NaBa3SrTa3O12 (R-3m)

NaBa3SrTa3O12 was modelled from NaBa4Ta3O12 (Im-3m) by replacing 25% of the Ba by Sr in an ordered pattern.

Our DFT code relaxed the cell in HSE06, with our DFT code's soft PAW datasets, plane waves to 420 eV, Gaussian smearing of 0.02 eV. A copy was also relaxed with r2SCAN (our DFT code) and the machine-learned potential MACE-MPA-0.

Computing times, on virtual CPUs of a shared AMD EPYC server
Method | k-points | One run
HSE06 (our DFT code) | 4×4×4 | 2 min on 4 CPUs
HSE06 (VASP) | 2×2×2 | not given
r2SCAN (our DFT code) | 4×4×4 | 70 s on 1 CPU
r2SCAN+rVV10 (our DFT code) | 4×4×4 | 62 s on 1 CPU
B3PW91 (VASP) | 2×2×2 | not given
MACE-MPA-0 | n/a | under 1 s on 1 CPU
One run is the wall time to compute the 20-atom cell from scratch, at fixed geometry with those k-points, plus any analysis of its bands, orbitals and charges, which differs between methods. Semilocal runs correct the energies, forces and stresses of HSE06 (VASP) for a coarse k-mesh, and a single run's time leaves them out.

A machine-learned potential finds that this structure, once disturbed, distorts and gains at least 24 meV per atom.

data_NaBa3SrTa3O12
_symmetry_space_group_name_H-M 'R-3m'
_symmetry_Int_Tables_number 166
_cell_length_a 11.617
_cell_length_b 11.617
_cell_length_c 7.177
_cell_angle_alpha 90
_cell_angle_beta 90
_cell_angle_gamma 120
loop_
_atom_site_label
_atom_site_fract_x
_atom_site_fract_y
_atom_site_fract_z
O1 0 0.2497 0.5
O2 0.0892 0.1785 0.1849
Na1 0 0 0
Sr1 0 0 0.5
Ba1 0 0.5 0.5
Ta1 0 0.5 0

Na has 6 O at 2.23 Å; Ta has 6 O at 1.89 to 2.06 Å.

At 0 K, PBEsol in our DFT code finds it unstable, with imaginary vibration at the zone centre (down to 163i cm⁻¹).

Band gap (eV): HSE06 gives 4.65, r2SCAN gives 3.52
Formation energy (eV/atom): HSE06 gives −2.974, r2SCAN gives −3.166, MACE-MPA-0 gives −3.033
Volume per atom (Å³): HSE06 gives 13.98, r2SCAN gives 14.01, MACE-MPA-0 gives 14.51
Harmonic-mean electron mass (m_e): r2SCAN gives 0.853

In HSE06 the gap is direct; the valence edge is mainly O p; the conduction edge is mainly Ta d.